Relaxed structures: Sc2SiO5

In Sc2SiO5, every Sc atom was replaced by La or Lu. Each began in the structure of Sc2SiO5, and the atoms and the lattice relaxed within its symmetry.

Sc2SiO5 (I41/amd), relaxed in mBEEF (VASP):
{"group": "I4_1/amd", "origin": 2, "cell": {"a": 5.609, "c": 12.809}, "sites": [["O", "4b", 0, 0.25, 0.375], ["O", "16h", 0, 0.0039, 0.8068], ["Sc", "8d", 0, 0, 0.5], ["Si", "4a", 0, 0.25, 0.875]]}

La2SiO5 (I41/amd), unstable to distortion according to a learned potential, relaxed in PBEsol (our DFT code):
{"group": "I4_1/amd", "origin": 2, "cell": {"a": 6.19, "c": 14.075}, "sites": [["La", "8d", 0, 0, 0.5], ["O", "4b", 0, 0.25, 0.375], ["O", "16h", 0, 0.0229, 0.811], ["Si", "4a", 0, 0.25, 0.875]]}

La2SiO5 (I41/amd), unstable to distortion according to a learned potential, relaxed in mBEEF (VASP):
{"group": "I4_1/amd", "origin": 2, "cell": {"a": 6.201, "c": 14.086}, "sites": [["La", "8d", 0, 0, 0.5], ["O", "4b", 0, 0.25, 0.375], ["O", "16h", 0, 0.0248, 0.8115], ["Si", "4a", 0, 0.25, 0.875]]}

Lu2SiO5 (I41/amd), relaxed in r2SCAN (our DFT code):
{"group": "I4_1/amd", "origin": 2, "cell": {"a": 5.807, "c": 13.173}, "sites": [["Lu", "8d", 0, 0, 0.5], ["O", "4b", 0, 0.25, 0.375], ["O", "16h", 0, 0.0101, 0.8083], ["Si", "4a", 0, 0.25, 0.875]]}

Lu2SiO5 (I41/amd), relaxed in PBEsol (our DFT code):
{"group": "I4_1/amd", "origin": 2, "cell": {"a": 5.803, "c": 13.14}, "sites": [["Lu", "8d", 0, 0, 0.5], ["O", "4b", 0, 0.25, 0.375], ["O", "16h", 0, 0.0087, 0.808], ["Si", "4a", 0, 0.25, 0.875]]}

Lu2SiO5 (I41/amd), relaxed in mBEEF (VASP):
{"group": "I4_1/amd", "origin": 2, "cell": {"a": 5.808, "c": 13.266}, "sites": [["Lu", "8d", 0, 0, 0.5], ["O", "4b", 0, 0.25, 0.375], ["O", "16h", 0, 0.0109, 0.8087], ["Si", "4a", 0, 0.25, 0.875]]}

Lu2SiO5 (I41/amd), held on the lattice of Sc2SiO5, relaxed in r2SCAN (our DFT code):
{"group": "I4_1/amd", "origin": 2, "cell": {"a": 5.586, "c": 12.716}, "sites": [["Lu", "8d", 0, 0, 0.5], ["O", "4b", 0, 0.25, 0.375], ["O", "16h", 0, 0.011, 0.8057], ["Si", "4a", 0, 0.25, 0.875]]}

Lu2SiO5 (I41/amd), held on the lattice of Sc2SiO5, relaxed in PBEsol (our DFT code):
{"group": "I4_1/amd", "origin": 2, "cell": {"a": 5.579, "c": 12.68}, "sites": [["Lu", "8d", 0, 0, 0.5], ["O", "4b", 0, 0.25, 0.375], ["O", "16h", 0, 0.01, 0.8052], ["Si", "4a", 0, 0.25, 0.875]]}

Lu2SiO5 (I41/amd), held on the lattice of Sc2SiO5, relaxed in mBEEF (VASP):
{"group": "I4_1/amd", "origin": 2, "cell": {"a": 5.609, "c": 12.808}, "sites": [["Lu", "8d", 0, 0, 0.5], ["O", "4b", 0, 0.25, 0.375], ["O", "16h", 0, 0.0112, 0.8064], ["Si", "4a", 0, 0.25, 0.875]]}
